Orthorhombic MnGa4O7 from first principles

The starting structure is that of CuB4O7 (Cmcm), with Cu replaced by Mn, and B replaced by Ga.

VASP relaxed the atoms and the lattice in PBE+U, with PBE PAW potentials (O, Mn_pv, Ga_d), a 520 eV cutoff, Gaussian smearing of 0.05 eV, U = 3.9 eV on Mn d and 4×4×4 k-points along the computed cell's own vectors. r2SCAN was run once at that geometry, with no U, from the same starting spins. The spins are collinear and spin–orbit coupling is left out, so no moment has an orbital part. An atom's moment is the part within a sphere round it, so the atoms' moments needn't add up to the cell's. In a test, such moments on V to Ni lay typically 0.2 to 0.4 μB from measured ordered moments. In a test, a search of spin orders like the one below ended with antiparallel spins for three in four known antiferromagnets, and with parallel ones for seven in eight ferromagnets.

Computing times, on virtual CPUs of a shared Intel Xeon server
Method | k-points | Work | Runs | Total CPU time
PBE+U (VASP) | 4×4×4 | 1 cell of 24 atoms, relaxed | 3 | 2 h
r2SCAN (VASP) | 4×4×4 | 1 cell of 24 atoms, fixed geometry | 1 | 86 min
A total includes any relaxation, mostly from another method's geometry, and further runs for band edges, spin states, other properties or references, whose cells and meshes can differ.

The PBE+U formation energy is against the pure elements, each relaxed by the same method but with no U on Mn. It includes the fitted corrections of Wang et al. (2021) that the Materials Project uses: −0.687 eV for each O and −1.668 eV for each Mn. In a test on known compounds, such values lay typically 0.05 eV per atom from measured enthalpies, and over 0.18 in one case of ten. It doesn't show whether the crystal is stable against other compounds.

The crystal is orthorhombic, Cmcm (No. 63), with a = 13.265 Å, b = 7.716 Å, c = 6.225 Å. These and the sites are of the conventional cell, and the computed one has 24 atoms.

Element | Site | Position | Spin moment in PBE+U (μB) | Spin moment in r2SCAN (μB)
O | 4c | 0, 0.0261, 3/4 | 0.02 | 0.03
O | 8g | 0.2278, 0.0153, 3/4 | 0.00 | 0.00
O | 16h | 0.3863, 0.1988, 0.0033 | 0.01 | 0.02
Mn | 4c | 0, 0.2464, 1/4 | 4.64 | 4.56
Ga | 8g | 0.3864, 0.3344, 1/4 | 0.01 | 0.01
Ga | 8e | 0.3087, 0, 0 | 0.01 | 0.01

Net spin moment of the 24-atom cell: PBE+U gives 10.00 μB, r2SCAN gives 9.99 μB
Formation energy: PBE+U gives −2.206 eV/atom
Volume: PBE+U gives 13.27 Å³ per atom

In PBE+U the state given has parallel spins, and a gap at the computed k-points. Its spins started with sizes of 5 μB on Mn. The crystal was first relaxed from a start with parallel spins, and one other pattern of signs was then tried at that geometry. The first state is the one given. The other had antiparallel spins that cancel, and lay within 1 meV per atom of Mn of it, above or below. So small a difference leaves the true order open. The relaxation kept the symmetry of the atoms and their starting spins. Any distortions of under 0.02 Å were then averaged out.